Crystal record: ZrW2O8 (P-3m1)

This crystal was modelled from ZrMo2O8 (P-3m1) by replacing Mo by W.

We optimised the atoms and lattice with plane-wave HSE06+D3 in VASP, keeping the symmetry. For comparison we relaxed it with r2SCAN+D3(BJ) (our DFT code) and the machine-learned potential PET-OMat-S+D3(BJ).

Computing times, on virtual CPUs of a shared AMD EPYC server
Method | k-points | One run
HSE06+D3 (VASP) | 2×2×2 | not given
r2SCAN+D3(BJ) (our DFT code) | 5×5×5 | 38 s on 1 CPU
MS-B86bl (VASP) | 5×5×5 | not given
HSE06+BSE (VASP) | 5×5×5 | not given
PET-OMat-S+D3(BJ) | n/a | under 1 s on 1 CPU
One run is the wall time to compute the 11-atom cell from scratch, at fixed geometry with those k-points, plus any analysis of its bands, orbitals and charges, which differs between methods. Semilocal runs correct the energies, forces and stresses of HSE06+D3 (VASP) for a coarse k-mesh, and a single run's time leaves them out. The time of a method with +BSE in its name includes its semilocal bands and screening, but not the run whose gap it borrows.

A machine-learned potential finds that this structure, once disturbed, distorts and gains at least 38 meV per atom. Relaxed with rVV10 (VASP) in place of rVV10 (our DFT code), this cell has proportions that differ by 5%, so its geometry is uncertain. Spin-orbit coupling is left out of the properties listed below, though the crystal holds W. HSE06+D3 (VASP): In tests on layered crystals, this functional mostly had a layer's own lattice within 1%, but put the layers 2 to 3% too far apart. The HSE06+D3 k-mesh is coarse, which can put its gap about 0.1 eV off.

Band gap (eV): HSE06+D3 gives 5.04, r2SCAN+D3(BJ) gives 4.03
Formation energy (eV/atom): r2SCAN+D3(BJ) gives −2.647
Volume per atom (Å³): HSE06+D3 gives 16.84, r2SCAN+D3(BJ) gives 16.01, PET-OMat-S+D3(BJ) gives 17.19
Harmonic-mean electron mass (m_e): r2SCAN+D3(BJ) gives 0.808

In HSE06+D3 the valence edge is mainly O p; the conduction edge is mainly W d and Zr d. In VASP, rVV10 gives a volume per atom of 15.64 Å³ (while in our DFT code it gives 16.08 Å³). TASK in the program GPAW has no result, as it didn't converge within the allowed steps. Excitons were added by the Bethe-Salpeter equation (HSE06+BSE, in VASP), on PBEsol bands moved rigidly to the gap of HSE06+D3. In tests, such excitons' binding energies lay up to 35% above those of published calculations. The ions are held still. In a polar crystal their screening weakens the real binding, at times severalfold if it is well under 1 eV. The equation's k-mesh and limited bands can put its refractive index 5% off, or 10% near the absorption edge. HSE06's gap is often 1 to 3 eV too narrow in a wide-gap crystal, and about 1 eV in a thin film, which puts the excitons too low by as much, and an index up to 15% too high. In HSE06+BSE, the lowest direct exciton's binding energy is 1.16 eV, the lowest bright exciton's energy is 4.08 eV and the mean refractive index at 589 nm is 2.03. The binding energy counts from the smallest direct gap, and that exciton is dark or weak.

A sample of this composition has been made, with a cell that fits P213 (Weck et al., 2017).

At 0 K, HSE06+D3 finds no imaginary vibration at the zone centre, though rVV10 in our DFT code finds it unstable against strain.

data_ZrW2O8
_symmetry_space_group_name_H-M 'P-3m1'
_symmetry_Int_Tables_number 164
_cell_length_a 5.882
_cell_length_b 5.882
_cell_length_c 6.184
_cell_angle_alpha 90
_cell_angle_beta 90
_cell_angle_gamma 120
loop_
_atom_site_label
_atom_site_fract_x
_atom_site_fract_y
_atom_site_fract_z
O1 0.6667 0.3333 0.4344
O2 0.1673 0.3346 0.1907
Zr1 0 0 0
W1 0.3333 0.6667 0.2875